Relaxed structures: Ti3AlN

Biaxial strain was applied to Ti3AlN in the (001) plane. Positive strain is tensile. Indices refer to the conventional cell of the ordered crystal (Pm-3m). The atoms and the rest of the lattice relaxed, so that the only stress is the imposed one.

Ti3AlN (Pm-3m), unstable to distortion according to a learned potential, relaxed in PBEsol (GPAW):
{"group": "Pm-3m", "cell": {"a": 4.091}, "sites": [["Al", "1a", 0, 0, 0], ["N", "1b", 0.5, 0.5, 0.5], ["Ti", "3c", 0, 0.5, 0.5]]}

Ti3AlN (Pm-3m), unstable to distortion according to a learned potential, relaxed in WC (Quantum ESPRESSO):
{"group": "Pm-3m", "cell": {"a": 4.09}, "sites": [["Al", "1a", 0, 0, 0], ["N", "1b", 0.5, 0.5, 0.5], ["Ti", "3c", 0, 0.5, 0.5]]}

Ti3AlN (Pm-3m), unstable to distortion according to a learned potential, relaxed in PBE (SIESTA):
{"group": "Pm-3m", "cell": {"a": 4.135}, "sites": [["Al", "1a", 0, 0, 0], ["N", "1b", 0.5, 0.5, 0.5], ["Ti", "3c", 0, 0.5, 0.5]]}

Ti3AlN (Pm-3m), -0.75% biaxial strain in the (001) plane, relaxed in PBEsol (GPAW):
{"group": "P4/mmm", "cell": {"a": 4.061, "c": 4.134}, "sites": [["Al", "1a", 0, 0, 0], ["N", "1d", 0.5, 0.5, 0.5], ["Ti", "1c", 0.5, 0.5, 0], ["Ti", "2e", 0, 0.5, 0.5]]}

Ti3AlN (Pm-3m), -0.75% biaxial strain in the (001) plane, relaxed in WC (Quantum ESPRESSO):
{"group": "P4/mmm", "cell": {"a": 4.06, "c": 4.134}, "sites": [["Al", "1a", 0, 0, 0], ["N", "1d", 0.5, 0.5, 0.5], ["Ti", "1c", 0.5, 0.5, 0], ["Ti", "2e", 0, 0.5, 0.5]]}

Ti3AlN (Pm-3m), -0.75% biaxial strain in the (001) plane, relaxed in r2SCAN (VASP):
{"group": "P4/mmm", "cell": {"a": 4.085, "c": 4.201}, "sites": [["Al", "1a", 0, 0, 0], ["N", "1d", 0.5, 0.5, 0.5], ["Ti", "1c", 0.5, 0.5, 0], ["Ti", "2e", 0, 0.5, 0.5]]}

Ti3AlN (Pm-3m), -0.75% biaxial strain in the (001) plane, relaxed in PBE (SIESTA):
{"group": "P4/mmm", "cell": {"a": 4.104, "c": 4.183}, "sites": [["Al", "1a", 0, 0, 0], ["N", "1d", 0.5, 0.5, 0.5], ["Ti", "1c", 0.5, 0.5, 0], ["Ti", "2e", 0, 0.5, 0.5]]}

Ti3AlN (Pm-3m), +0.75% biaxial strain in the (001) plane, relaxed in PBEsol (GPAW):
{"group": "P4/mmm", "cell": {"a": 4.122, "c": 4.051}, "sites": [["Al", "1a", 0, 0, 0], ["N", "1d", 0.5, 0.5, 0.5], ["Ti", "1c", 0.5, 0.5, 0], ["Ti", "2e", 0, 0.5, 0.5]]}

Ti3AlN (Pm-3m), +0.75% biaxial strain in the (001) plane, relaxed in WC (Quantum ESPRESSO):
{"group": "P4/mmm", "cell": {"a": 4.121, "c": 4.049}, "sites": [["Al", "1a", 0, 0, 0], ["N", "1d", 0.5, 0.5, 0.5], ["Ti", "1c", 0.5, 0.5, 0], ["Ti", "2e", 0, 0.5, 0.5]]}

Ti3AlN (Pm-3m), +0.75% biaxial strain in the (001) plane, relaxed in r2SCAN (VASP):
{"group": "P4/mmm", "cell": {"a": 4.147, "c": 4.066}, "sites": [["Al", "1a", 0, 0, 0], ["N", "1d", 0.5, 0.5, 0.5], ["Ti", "1c", 0.5, 0.5, 0], ["Ti", "2e", 0, 0.5, 0.5]]}

Ti3AlN (Pm-3m), +0.75% biaxial strain in the (001) plane, relaxed in PBE (SIESTA):
{"group": "P4/mmm", "cell": {"a": 4.166, "c": 4.093}, "sites": [["Al", "1a", 0, 0, 0], ["N", "1d", 0.5, 0.5, 0.5], ["Ti", "1c", 0.5, 0.5, 0], ["Ti", "2e", 0, 0.5, 0.5]]}

Ti3AlN (Pm-3m), +1.5% biaxial strain in the (001) plane, relaxed in PBEsol (GPAW):
{"group": "P4/mmm", "cell": {"a": 4.153, "c": 4.025}, "sites": [["Al", "1a", 0, 0, 0], ["N", "1d", 0.5, 0.5, 0.5], ["Ti", "1c", 0.5, 0.5, 0], ["Ti", "2e", 0, 0.5, 0.5]]}

Ti3AlN (Pm-3m), +1.5% biaxial strain in the (001) plane, relaxed in WC (Quantum ESPRESSO):
{"group": "P4/mmm", "cell": {"a": 4.152, "c": 4.022}, "sites": [["Al", "1a", 0, 0, 0], ["N", "1d", 0.5, 0.5, 0.5], ["Ti", "1c", 0.5, 0.5, 0], ["Ti", "2e", 0, 0.5, 0.5]]}

Ti3AlN (Pm-3m), +1.5% biaxial strain in the (001) plane, relaxed in r2SCAN (VASP):
{"group": "P4/mmm", "cell": {"a": 4.178, "c": 4.033}, "sites": [["Al", "1a", 0, 0, 0], ["N", "1d", 0.5, 0.5, 0.5], ["Ti", "1c", 0.5, 0.5, 0], ["Ti", "2e", 0, 0.5, 0.5]]}

Ti3AlN (Pm-3m), +1.5% biaxial strain in the (001) plane, relaxed in PBE (SIESTA):
{"group": "P4/mmm", "cell": {"a": 4.197, "c": 4.063}, "sites": [["Al", "1a", 0, 0, 0], ["N", "1d", 0.5, 0.5, 0.5], ["Ti", "1c", 0.5, 0.5, 0], ["Ti", "2e", 0, 0.5, 0.5]]}

Ti3AlN (Pm-3m), +1.5% biaxial strain in the (001) plane, other dimensions held, relaxed in PBEsol (GPAW):
{"group": "P4/mmm", "cell": {"a": 4.153, "c": 4.091}, "sites": [["Al", "1a", 0, 0, 0], ["N", "1d", 0.5, 0.5, 0.5], ["Ti", "1c", 0.5, 0.5, 0], ["Ti", "2e", 0, 0.5, 0.5]]}

Ti3AlN (Pm-3m), +1.5% biaxial strain in the (001) plane, other dimensions held, relaxed in WC (Quantum ESPRESSO):
{"group": "P4/mmm", "cell": {"a": 4.152, "c": 4.09}, "sites": [["Al", "1a", 0, 0, 0], ["N", "1d", 0.5, 0.5, 0.5], ["Ti", "1c", 0.5, 0.5, 0], ["Ti", "2e", 0, 0.5, 0.5]]}

Ti3AlN (Pm-3m), +1.5% biaxial strain in the (001) plane, other dimensions held, relaxed in r2SCAN (VASP):
{"group": "P4/mmm", "cell": {"a": 4.178, "c": 4.116}, "sites": [["Al", "1a", 0, 0, 0], ["N", "1d", 0.5, 0.5, 0.5], ["Ti", "1c", 0.5, 0.5, 0], ["Ti", "2e", 0, 0.5, 0.5]]}

Ti3AlN (Pm-3m), +1.5% biaxial strain in the (001) plane, other dimensions held, relaxed in PBE (SIESTA):
{"group": "P4/mmm", "cell": {"a": 4.197, "c": 4.135}, "sites": [["Al", "1a", 0, 0, 0], ["N", "1d", 0.5, 0.5, 0.5], ["Ti", "1c", 0.5, 0.5, 0], ["Ti", "2e", 0, 0.5, 0.5]]}
